Relaxed structures: Mo2SSeTe2

In Mo2SSeTe2, every Mo atom was replaced by Ti, Zr or Re. Each began in the structure of Mo2SSeTe2, and the atoms and the lattice relaxed within its symmetry.

Mo2SSeTe2 (P3m1), relaxed in r2SCAN+D3(BJ) (our DFT code):
{"group": "P3m1", "cell": {"a": 3.376, "c": 13.401}, "sites": [["Mo", "1a", 0, 0, 0.7474], ["Mo", "1c", "2/3", "1/3", 0.2568], ["S", "1a", 0, 0, 0.3671], ["Se", "1a", 0, 0, 0.134], ["Te", "1c", "2/3", "1/3", 0.6087], ["Te", "1c", "2/3", "1/3", 0.8859]]}

Mo2SSeTe2 (P3m1), relaxed in rVV10 (our DFT code):
{"group": "P3m1", "cell": {"a": 3.434, "c": 13.504}, "sites": [["Mo", "1a", 0, 0, 0.7472], ["Mo", "1c", "2/3", "1/3", 0.2574], ["S", "1a", 0, 0, 0.3681], ["Se", "1a", 0, 0, 0.1332], ["Te", "1c", "2/3", "1/3", 0.6071], ["Te", "1c", "2/3", "1/3", 0.8869]]}

Mo2SSeTe2 (P3m1), relaxed in LDA (VASP):
{"group": "P3m1", "cell": {"a": 3.328, "c": 13.098}, "sites": [["Mo", "1a", 0, 0, 0.7477], ["Mo", "1c", "2/3", "1/3", 0.2569], ["S", "1a", 0, 0, 0.3695], ["Se", "1a", 0, 0, 0.1308], ["Te", "1c", "2/3", "1/3", 0.6054], ["Te", "1c", "2/3", "1/3", 0.8897]]}

Mo2SSeTe2 (P3m1), relaxed in HSE06+D3(BJ) (our DFT code):
{"group": "P3m1", "cell": {"a": 3.298, "c": 12.822}, "sites": [["Mo", "1a", 0, 0, 0.748], ["Mo", "1c", "2/3", "1/3", 0.2565], ["S", "1a", 0, 0, 0.3718], ["Se", "1a", 0, 0, 0.1281], ["Te", "1c", "2/3", "1/3", 0.6032], ["Te", "1c", "2/3", "1/3", 0.8924]]}

Ti2SSeTe2 (P3m1), relaxed in r2SCAN+D3(BJ) (our DFT code):
{"group": "P3m1", "cell": {"a": 3.554, "c": 13.114}, "sites": [["S", "1a", 0, 0, 0.3643], ["Se", "1a", 0, 0, 0.1347], ["Te", "1c", "2/3", "1/3", 0.608], ["Te", "1c", "2/3", "1/3", 0.8862], ["Ti", "1a", 0, 0, 0.7472], ["Ti", "1c", "2/3", "1/3", 0.2596]]}

Ti2SSeTe2 (P3m1), relaxed in rVV10 (our DFT code):
{"group": "P3m1", "cell": {"a": 3.592, "c": 13.201}, "sites": [["S", "1a", 0, 0, 0.3649], ["Se", "1a", 0, 0, 0.1335], ["Te", "1c", "2/3", "1/3", 0.6056], ["Te", "1c", "2/3", "1/3", 0.8882], ["Ti", "1a", 0, 0, 0.747], ["Ti", "1c", "2/3", "1/3", 0.2608]]}

Ti2SSeTe2 (P3m1), relaxed in LDA (VASP):
{"group": "P3m1", "cell": {"a": 3.435, "c": 12.855}, "sites": [["S", "1a", 0, 0, 0.3664], ["Se", "1a", 0, 0, 0.1311], ["Te", "1c", "2/3", "1/3", 0.6018], ["Te", "1c", "2/3", "1/3", 0.8934], ["Ti", "1a", 0, 0, 0.748], ["Ti", "1c", "2/3", "1/3", 0.2592]]}

Ti2SSeTe2 (P3m1), relaxed in HSE06+D3(BJ) (our DFT code):
{"group": "P3m1", "cell": {"a": 3.501, "c": 12.554}, "sites": [["S", "1a", 0, 0, 0.3685], ["Se", "1a", 0, 0, 0.1304], ["Te", "1c", "2/3", "1/3", 0.6039], ["Te", "1c", "2/3", "1/3", 0.8905], ["Ti", "1a", 0, 0, 0.7472], ["Ti", "1c", "2/3", "1/3", 0.2595]]}

Zr2SSeTe2 (P3m1), relaxed in r2SCAN+D3(BJ) (our DFT code):
{"group": "P3m1", "cell": {"a": 3.763, "c": 13.358}, "sites": [["S", "1a", 0, 0, 0.3683], ["Se", "1a", 0, 0, 0.1319], ["Te", "1c", "2/3", "1/3", 0.605], ["Te", "1c", "2/3", "1/3", 0.8885], ["Zr", "1a", 0, 0, 0.7469], ["Zr", "1c", "2/3", "1/3", 0.2594]]}

Zr2SSeTe2 (P3m1), relaxed in rVV10 (our DFT code):
{"group": "P3m1", "cell": {"a": 3.799, "c": 13.322}, "sites": [["S", "1a", 0, 0, 0.37], ["Se", "1a", 0, 0, 0.1299], ["Te", "1c", "2/3", "1/3", 0.6018], ["Te", "1c", "2/3", "1/3", 0.8912], ["Zr", "1a", 0, 0, 0.7467], ["Zr", "1c", "2/3", "1/3", 0.2604]]}

Zr2SSeTe2 (P3m1), relaxed in LDA (VASP):
{"group": "P3m1", "cell": {"a": 3.667, "c": 12.876}, "sites": [["S", "1a", 0, 0, 0.3733], ["Se", "1a", 0, 0, 0.1281], ["Te", "1c", "2/3", "1/3", 0.5968], ["Te", "1c", "2/3", "1/3", 0.895], ["Zr", "1a", 0, 0, 0.7459], ["Zr", "1c", "2/3", "1/3", 0.2608]]}

Zr2SSeTe2 (P3m1), relaxed in HSE06+D3(BJ) (our DFT code):
{"group": "P3m1", "cell": {"a": 3.702, "c": 12.79}, "sites": [["S", "1a", 0, 0, 0.373], ["Se", "1a", 0, 0, 0.1273], ["Te", "1c", "2/3", "1/3", 0.5992], ["Te", "1c", "2/3", "1/3", 0.8939], ["Zr", "1a", 0, 0, 0.7468], ["Zr", "1c", "2/3", "1/3", 0.2598]]}

Re2SSeTe2 (P3m1), spin-polarized, unstable to distortion according to a learned potential, relaxed in r2SCAN+D3(BJ) (our DFT code):
{"group": "P3m1", "cell": {"a": 3.451, "c": 12.964}, "sites": [["Re", "1a", 0, 0, 0.7469], ["Re", "1c", "2/3", "1/3", 0.2582], ["S", "1a", 0, 0, 0.3628], ["Se", "1a", 0, 0, 0.1381], ["Te", "1c", "2/3", "1/3", 0.609], ["Te", "1c", "2/3", "1/3", 0.8851]]}

Re2SSeTe2 (P3m1), spin-polarized, unstable to distortion according to a learned potential, relaxed in rVV10 (our DFT code):
{"group": "P3m1", "cell": {"a": 3.469, "c": 13.185}, "sites": [["Re", "1a", 0, 0, 0.7464], ["Re", "1c", "2/3", "1/3", 0.2588], ["S", "1a", 0, 0, 0.3639], ["Se", "1a", 0, 0, 0.1362], ["Te", "1c", "2/3", "1/3", 0.6056], ["Te", "1c", "2/3", "1/3", 0.8891]]}

Re2SSeTe2 (P3m1), spin-polarized, unstable to distortion according to a learned potential, relaxed in LDA (VASP):
{"group": "P3m1", "cell": {"a": 3.329, "c": 12.913}, "sites": [["Re", "1a", 0, 0, 0.7473], ["Re", "1c", "2/3", "1/3", 0.2581], ["S", "1a", 0, 0, 0.3657], ["Se", "1a", 0, 0, 0.1322], ["Te", "1c", "2/3", "1/3", 0.6024], ["Te", "1c", "2/3", "1/3", 0.8943]]}

Re2SSeTe2 (P3m1), spin-polarized, unstable to distortion according to a learned potential, relaxed in HSE06+D3(BJ) (our DFT code):
{"group": "P3m1", "cell": {"a": 3.369, "c": 12.485}, "sites": [["Re", "1a", 0, 0, 0.7475], ["Re", "1c", "2/3", "1/3", 0.2578], ["S", "1a", 0, 0, 0.3676], ["Se", "1a", 0, 0, 0.1317], ["Te", "1c", "2/3", "1/3", 0.6028], ["Te", "1c", "2/3", "1/3", 0.8925]]}

Zr2SSeTe2 (P3m1), held on the lattice of Mo2SSeTe2, relaxed in r2SCAN+D3(BJ) (our DFT code):
{"group": "P3m1", "cell": {"a": 3.376, "c": 13.402}, "sites": [["S", "1a", 0, 0, 0.3751], ["Se", "1a", 0, 0, 0.1253], ["Te", "1c", "2/3", "1/3", 0.5883], ["Te", "1c", "2/3", "1/3", 0.9064], ["Zr", "1a", 0, 0, 0.7472], ["Zr", "1c", "2/3", "1/3", 0.2577]]}

Zr2SSeTe2 (P3m1), held on the lattice of Mo2SSeTe2, relaxed in rVV10 (our DFT code):
{"group": "P3m1", "cell": {"a": 3.434, "c": 13.505}, "sites": [["S", "1a", 0, 0, 0.3755], ["Se", "1a", 0, 0, 0.1248], ["Te", "1c", "2/3", "1/3", 0.5874], ["Te", "1c", "2/3", "1/3", 0.9069], ["Zr", "1a", 0, 0, 0.7471], ["Zr", "1c", "2/3", "1/3", 0.2583]]}

Zr2SSeTe2 (P3m1), held on the lattice of Mo2SSeTe2, relaxed in LDA (VASP):
{"group": "P3m1", "cell": {"a": 3.328, "c": 13.099}, "sites": [["S", "1a", 0, 0, 0.3784], ["Se", "1a", 0, 0, 0.1214], ["Te", "1c", "2/3", "1/3", 0.5844], ["Te", "1c", "2/3", "1/3", 0.9105], ["Zr", "1a", 0, 0, 0.7473], ["Zr", "1c", "2/3", "1/3", 0.2579]]}

Zr2SSeTe2 (P3m1), held on the lattice of Mo2SSeTe2, relaxed in HSE06+D3(BJ) (our DFT code):
{"group": "P3m1", "cell": {"a": 3.298, "c": 12.824}, "sites": [["S", "1a", 0, 0, 0.3805], ["Se", "1a", 0, 0, 0.1195], ["Te", "1c", "2/3", "1/3", 0.582], ["Te", "1c", "2/3", "1/3", 0.9131], ["Zr", "1a", 0, 0, 0.7474], ["Zr", "1c", "2/3", "1/3", 0.2575]]}
